Relaxed structures: HgZn4Se4Te

Films of HgZn4Se4Te with (100) faces were cut to different thicknesses. Each has the bulk's composition, and bare surfaces. Indices refer to the conventional cell of the ordered crystal (Imm2). The in-plane lattice was held at the bulk's, and all atoms relaxed.

The (100) surface of HgZn4Se4Te (Imm2), 4.2 Å film, relaxed in PBE (VASP):
20
Lattice="29.7416 0 0 0 4.1892 0 0 0 15.0945" pbc="T T F"
Te 7.637 0 6.1
Se 19.748 0 6.235
Se 1.562 0 6.282
Se 25.472 0 6.412
Se 13.565 0 6.496
Zn 8.787 2.095 7.122
Zn 20.664 2.095 7.166
Zn 26.488 2.095 7.202
Hg 2.8 2.095 7.295
Zn 14.549 2.095 7.325
Hg 17.671 0 7.8
Zn 29.42 0 7.769
Zn 5.793 0 7.928
Zn 11.617 0 7.892
Zn 23.658 0 7.973
Se 28.435 2.095 8.598
Se 10.601 2.095 8.683
Se 16.433 2.095 8.812
Se 4.878 2.095 8.86
Te 22.507 2.095 8.994

The (100) surface of HgZn4Se4Te (Imm2), 6.3 Å film, relaxed in PBE (VASP):
30
Lattice="29.7416 0 0 0 4.1892 0 0 0 17.189" pbc="T T F"
Te 7.555 0 6.246
Se 19.42 0 6.231
Se 1.241 0 6.384
Se 13.369 0 6.423
Se 25.407 0 6.434
Zn 20.536 2.095 6.835
Hg 2.708 2.095 6.938
Zn 8.88 2.095 6.97
Zn 14.502 2.095 6.978
Zn 26.539 2.095 6.989
Zn 0.097 0 8.594
Zn 6.253 0 8.594
Zn 12.154 0 8.594
Hg 18.112 0 8.594
Zn 24.167 0 8.594
Se 4.799 2.095 8.594
Se 10.704 2.095 8.594
Se 16.335 2.095 8.594
Te 22.495 2.095 8.594
Se 28.388 2.095 8.594
Zn 8.88 2.095 10.219
Zn 14.502 2.095 10.211
Zn 26.539 2.095 10.2
Hg 2.708 2.095 10.251
Zn 20.536 2.095 10.354
Se 1.241 0 10.805
Se 13.369 0 10.766
Se 25.407 0 10.755
Te 7.555 0 10.943
Se 19.42 0 10.958

The (100) surface of HgZn4Se4Te (Imm2), 8.4 Å film, relaxed in PBE (VASP):
40
Lattice="29.7416 0 0 0 4.1892 0 0 0 19.2834" pbc="T T F"
Te 7.608 0 6.186
Se 19.456 0 6.158
Se 1.224 0 6.308
Se 25.441 0 6.381
Se 13.355 0 6.477
Zn 20.523 2.095 6.877
Hg 2.63 2.095 7.039
Zn 8.83 2.095 7.093
Zn 26.507 2.095 7.058
Zn 14.427 2.095 7.155
Hg 17.954 0 8.341
Zn 6.098 0 8.355
Zn 24.08 0 8.422
Zn 29.737 0 8.418
Zn 12.024 0 8.54
Se 4.715 2.095 8.622
Te 22.456 2.095 8.626
Se 10.616 2.095 8.736
Se 16.272 2.095 8.738
Se 28.336 2.095 8.655
Se 1.401 0 10.545
Se 25.487 0 10.547
Se 13.465 0 10.628
Te 7.585 0 10.658
Se 19.586 0 10.662
Zn 26.894 2.095 10.744
Hg 3.083 2.095 10.942
Zn 9.209 2.095 10.862
Zn 14.866 2.095 10.866
Zn 20.969 2.095 10.929
Zn 29.298 0 12.129
Zn 11.636 0 12.225
Hg 17.501 0 12.244
Zn 23.701 0 12.19
Zn 5.652 0 12.407
Se 28.226 2.095 12.807
Se 10.57 2.095 12.902
Se 16.094 2.095 12.976
Se 4.585 2.095 13.125
Te 22.478 2.095 13.097
